Relaxed structures: Ga2O3

The outermost plane of Ga on both faces of a (0001) film of Ga2O3 was replaced by Al, Sc or Y. The film has 20 atoms in its cell. They relaxed, at the in-plane lattice that an earlier step gave it.

A (0001) film of Ga2O3, about 9 Å thick, relaxed in PBEsol (VASP):
20
Lattice="5.0057 0 0 -2.5028 4.335 0 0 0 21.366" pbc="T T F"
O 3.33 0.131 7.295
O 0.951 1.386 7.295
O 3.227 2.819 7.295
Ga 0 2.89 7.258
Ga 0 0 8.158
Ga 2.503 1.445 8.556
O -0.768 1.348 9.539
O 1.72 2.996 9.539
O -0.951 4.327 9.539
Ga 0 2.89 10.444
Ga 0 0 10.922
O 0.768 1.542 11.827
O -1.552 2.899 11.827
O 0.783 4.229 11.827
Ga 2.503 1.445 12.81
Ga 0 2.89 13.208
Ga 0 0 14.108
O 1.778 0.071 14.071
O 4.055 1.504 14.071
O 1.675 2.759 14.071

A (0001) film of Ga2O3, about 9 Å thick, with Al for the outermost Ga, relaxed in PBEsol (VASP):
20
Lattice="5.0057 0 0 -2.5028 4.335 0 0 0 19.8525" pbc="T T F"
Ga 0 0 6.525
O 3.22 0.001 6.605
O 0.894 1.546 6.605
O 3.395 2.788 6.605
Al 0 2.89 7.498
Ga 2.503 1.445 7.769
O -0.753 1.569 8.772
O 1.52 2.899 8.772
O -0.767 4.202 8.772
Ga 0 0 9.645
Ga 0 2.89 10.208
O 0.753 1.321 11.08
O -1.735 3.023 11.08
O 0.983 4.327 11.08
Ga 2.503 1.445 12.083
Al 0 0 12.354
O 1.611 0.102 13.247
O 4.112 1.344 13.247
O 1.786 2.889 13.247
Ga 0 2.89 13.328

A (0001) film of Ga2O3, about 9 Å thick, with Sc for the outermost Ga, relaxed in PBEsol (VASP):
20
Lattice="5.0057 0 0 -2.5028 4.335 0 0 0 19.8525" pbc="T T F"
Sc 0 2.89 6.05
O 3.375 0.176 6.515
O 0.968 1.324 6.515
O 3.166 2.834 6.515
Ga 0 0 7.461
Ga 2.503 1.445 7.792
O 1.55 0 8.786
O -0.775 1.342 8.786
O 1.728 2.993 8.786
Ga 0 2.89 9.637
Ga 0 0 10.216
O 0.775 1.548 11.066
O -1.55 2.89 11.066
O 0.775 4.232 11.066
Ga 2.503 1.445 12.06
Ga 0 2.89 12.391
O 1.84 0.056 13.337
O 4.037 1.566 13.337
O 1.631 2.714 13.337
Sc 0 0 13.802

A (0001) film of Ga2O3, about 9 Å thick, with Y for the outermost Ga, relaxed in PBEsol (VASP):
20
Lattice="5.0057 0 0 -2.5028 4.335 0 0 0 19.8525" pbc="T T F"
Y 0 2.89 5.849
O 3.426 0.254 6.481
O 1.01 1.242 6.481
O 3.073 2.84 6.481
Ga 0 0 7.476
Ga 2.503 1.445 7.777
O -0.773 1.349 8.783
O 1.722 2.991 8.783
O -0.948 4.331 8.783
Ga 0 2.89 9.632
Ga 0 0 10.221
O 0.773 1.541 11.069
O -1.555 2.894 11.069
O 0.781 4.234 11.069
Ga 2.503 1.445 12.076
Ga 0 2.89 12.376
O 1.932 0.05 13.372
O 3.996 1.648 13.372
O 1.58 2.636 13.372
Y 0 0 14.004
